Relaxed structures: InAl5P2As4

Biaxial strain was applied to InAl5P2As4 in the (0001) plane. Positive strain is tensile. Indices refer to the conventional cell of the ordered crystal (P3m1). The atoms and the rest of the lattice relaxed, so that the only stress is the imposed one.

InAl5P2As4 (P3m1), -0.5% biaxial strain in the (0001) plane, relaxed in HSE06 (VASP):
{"group": "P3m1", "cell": {"a": 3.99, "c": 19.742}, "sites": [["Al", "1a", 0, 0, 0.0059], ["Al", "1b", "1/3", "2/3", 0.1632], ["Al", "1b", "1/3", "2/3", 0.6732], ["Al", "1c", "2/3", "1/3", 0.3207], ["Al", "1c", "2/3", "1/3", 0.8394], ["As", "1a", 0, 0, 0.3624], ["As", "1a", 0, 0, 0.8815], ["As", "1b", "1/3", "2/3", 0.5498], ["As", "1c", "2/3", "1/3", 0.715], ["In", "1a", 0, 0, 0.4953], ["P", "1b", "1/3", "2/3", 0.0431], ["P", "1c", "2/3", "1/3", 0.2006]]}

InAl5P2As4 (P3m1), -0.5% biaxial strain in the (0001) plane, relaxed in PBEsol (VASP):
{"group": "P3m1", "cell": {"a": 3.992, "c": 19.746}, "sites": [["Al", "1a", 0, 0, 0.0063], ["Al", "1b", "1/3", "2/3", 0.1633], ["Al", "1b", "1/3", "2/3", 0.6731], ["Al", "1c", "2/3", "1/3", 0.3206], ["Al", "1c", "2/3", "1/3", 0.8396], ["As", "1a", 0, 0, 0.3624], ["As", "1a", 0, 0, 0.8818], ["As", "1b", "1/3", "2/3", 0.5496], ["As", "1c", "2/3", "1/3", 0.7151], ["In", "1a", 0, 0, 0.4949], ["P", "1b", "1/3", "2/3", 0.0432], ["P", "1c", "2/3", "1/3", 0.2004]]}

InAl5P2As4 (P3m1), -0.5% biaxial strain in the (0001) plane, relaxed in r2SCAN (VASP):
{"group": "P3m1", "cell": {"a": 3.992, "c": 19.757}, "sites": [["Al", "1a", 0, 0, 0.0058], ["Al", "1b", "1/3", "2/3", 0.1631], ["Al", "1b", "1/3", "2/3", 0.6733], ["Al", "1c", "2/3", "1/3", 0.3206], ["Al", "1c", "2/3", "1/3", 0.8394], ["As", "1a", 0, 0, 0.3622], ["As", "1a", 0, 0, 0.8815], ["As", "1b", "1/3", "2/3", 0.5501], ["As", "1c", "2/3", "1/3", 0.7151], ["In", "1a", 0, 0, 0.4952], ["P", "1b", "1/3", "2/3", 0.0431], ["P", "1c", "2/3", "1/3", 0.2006]]}

InAl5P2As4 (P3m1), -1% biaxial strain in the (0001) plane, relaxed in HSE06 (VASP):
{"group": "P3m1", "cell": {"a": 3.97, "c": 19.804}, "sites": [["Al", "1a", 0, 0, 0.0057], ["Al", "1b", "1/3", "2/3", 0.163], ["Al", "1b", "1/3", "2/3", 0.673], ["Al", "1c", "2/3", "1/3", 0.3204], ["Al", "1c", "2/3", "1/3", 0.8393], ["As", "1a", 0, 0, 0.3626], ["As", "1a", 0, 0, 0.8817], ["As", "1b", "1/3", "2/3", 0.55], ["As", "1c", "2/3", "1/3", 0.7153], ["In", "1a", 0, 0, 0.4949], ["P", "1b", "1/3", "2/3", 0.0432], ["P", "1c", "2/3", "1/3", 0.2007]]}

InAl5P2As4 (P3m1), -1% biaxial strain in the (0001) plane, relaxed in PBEsol (VASP):
{"group": "P3m1", "cell": {"a": 3.972, "c": 19.802}, "sites": [["Al", "1a", 0, 0, 0.0061], ["Al", "1b", "1/3", "2/3", 0.1631], ["Al", "1b", "1/3", "2/3", 0.6729], ["Al", "1c", "2/3", "1/3", 0.3203], ["Al", "1c", "2/3", "1/3", 0.8394], ["As", "1a", 0, 0, 0.3625], ["As", "1a", 0, 0, 0.882], ["As", "1b", "1/3", "2/3", 0.5498], ["As", "1c", "2/3", "1/3", 0.7153], ["In", "1a", 0, 0, 0.4945], ["P", "1b", "1/3", "2/3", 0.0434], ["P", "1c", "2/3", "1/3", 0.2006]]}

InAl5P2As4 (P3m1), -1% biaxial strain in the (0001) plane, relaxed in r2SCAN (VASP):
{"group": "P3m1", "cell": {"a": 3.972, "c": 19.807}, "sites": [["Al", "1a", 0, 0, 0.0057], ["Al", "1b", "1/3", "2/3", 0.163], ["Al", "1b", "1/3", "2/3", 0.6731], ["Al", "1c", "2/3", "1/3", 0.3204], ["Al", "1c", "2/3", "1/3", 0.8393], ["As", "1a", 0, 0, 0.3624], ["As", "1a", 0, 0, 0.8817], ["As", "1b", "1/3", "2/3", 0.5503], ["As", "1c", "2/3", "1/3", 0.7154], ["In", "1a", 0, 0, 0.4949], ["P", "1b", "1/3", "2/3", 0.0432], ["P", "1c", "2/3", "1/3", 0.2007]]}

InAl5P2As4 (P3m1), -1.5% biaxial strain in the (0001) plane, relaxed in HSE06 (VASP):
{"group": "P3m1", "cell": {"a": 3.95, "c": 19.855}, "sites": [["Al", "1a", 0, 0, 0.0055], ["Al", "1b", "1/3", "2/3", 0.1628], ["Al", "1b", "1/3", "2/3", 0.6729], ["Al", "1c", "2/3", "1/3", 0.3202], ["Al", "1c", "2/3", "1/3", 0.8391], ["As", "1a", 0, 0, 0.3628], ["As", "1a", 0, 0, 0.882], ["As", "1b", "1/3", "2/3", 0.5503], ["As", "1c", "2/3", "1/3", 0.7155], ["In", "1a", 0, 0, 0.4946], ["P", "1b", "1/3", "2/3", 0.0434], ["P", "1c", "2/3", "1/3", 0.2008]]}

InAl5P2As4 (P3m1), -1.5% biaxial strain in the (0001) plane, relaxed in PBEsol (VASP):
{"group": "P3m1", "cell": {"a": 3.952, "c": 19.858}, "sites": [["Al", "1a", 0, 0, 0.0059], ["Al", "1b", "1/3", "2/3", 0.1629], ["Al", "1b", "1/3", "2/3", 0.6727], ["Al", "1c", "2/3", "1/3", 0.3201], ["Al", "1c", "2/3", "1/3", 0.8392], ["As", "1a", 0, 0, 0.3627], ["As", "1a", 0, 0, 0.8823], ["As", "1b", "1/3", "2/3", 0.5501], ["As", "1c", "2/3", "1/3", 0.7156], ["In", "1a", 0, 0, 0.4942], ["P", "1b", "1/3", "2/3", 0.0436], ["P", "1c", "2/3", "1/3", 0.2007]]}

InAl5P2As4 (P3m1), -1.5% biaxial strain in the (0001) plane, relaxed in r2SCAN (VASP):
{"group": "P3m1", "cell": {"a": 3.952, "c": 19.858}, "sites": [["Al", "1a", 0, 0, 0.0055], ["Al", "1b", "1/3", "2/3", 0.1628], ["Al", "1b", "1/3", "2/3", 0.673], ["Al", "1c", "2/3", "1/3", 0.3202], ["Al", "1c", "2/3", "1/3", 0.8391], ["As", "1a", 0, 0, 0.3625], ["As", "1a", 0, 0, 0.8819], ["As", "1b", "1/3", "2/3", 0.5506], ["As", "1c", "2/3", "1/3", 0.7156], ["In", "1a", 0, 0, 0.4946], ["P", "1b", "1/3", "2/3", 0.0434], ["P", "1c", "2/3", "1/3", 0.2008]]}

InAl5P2As4 (P3m1), -1.5% biaxial strain in the (0001) plane, other dimensions held, relaxed in HSE06 (VASP):
{"group": "P3m1", "cell": {"a": 3.95, "c": 19.69}, "sites": [["Al", "1a", 0, 0, 0.0058], ["Al", "1b", "1/3", "2/3", 0.163], ["Al", "1b", "1/3", "2/3", 0.6731], ["Al", "1c", "2/3", "1/3", 0.3204], ["Al", "1c", "2/3", "1/3", 0.8393], ["As", "1a", 0, 0, 0.3626], ["As", "1a", 0, 0, 0.8818], ["As", "1b", "1/3", "2/3", 0.5502], ["As", "1c", "2/3", "1/3", 0.7154], ["In", "1a", 0, 0, 0.4948], ["P", "1b", "1/3", "2/3", 0.0431], ["P", "1c", "2/3", "1/3", 0.2006]]}

InAl5P2As4 (P3m1), -1.5% biaxial strain in the (0001) plane, other dimensions held, relaxed in PBEsol (VASP):
{"group": "P3m1", "cell": {"a": 3.952, "c": 19.691}, "sites": [["Al", "1a", 0, 0, 0.0062], ["Al", "1b", "1/3", "2/3", 0.1632], ["Al", "1b", "1/3", "2/3", 0.673], ["Al", "1c", "2/3", "1/3", 0.3203], ["Al", "1c", "2/3", "1/3", 0.8394], ["As", "1a", 0, 0, 0.3625], ["As", "1a", 0, 0, 0.8821], ["As", "1b", "1/3", "2/3", 0.5499], ["As", "1c", "2/3", "1/3", 0.7154], ["In", "1a", 0, 0, 0.4944], ["P", "1b", "1/3", "2/3", 0.0433], ["P", "1c", "2/3", "1/3", 0.2004]]}

InAl5P2As4 (P3m1), -1.5% biaxial strain in the (0001) plane, other dimensions held, relaxed in r2SCAN (VASP):
{"group": "P3m1", "cell": {"a": 3.952, "c": 19.707}, "sites": [["Al", "1a", 0, 0, 0.0057], ["Al", "1b", "1/3", "2/3", 0.163], ["Al", "1b", "1/3", "2/3", 0.6732], ["Al", "1c", "2/3", "1/3", 0.3204], ["Al", "1c", "2/3", "1/3", 0.8393], ["As", "1a", 0, 0, 0.3623], ["As", "1a", 0, 0, 0.8818], ["As", "1b", "1/3", "2/3", 0.5504], ["As", "1c", "2/3", "1/3", 0.7154], ["In", "1a", 0, 0, 0.4947], ["P", "1b", "1/3", "2/3", 0.0432], ["P", "1c", "2/3", "1/3", 0.2006]]}
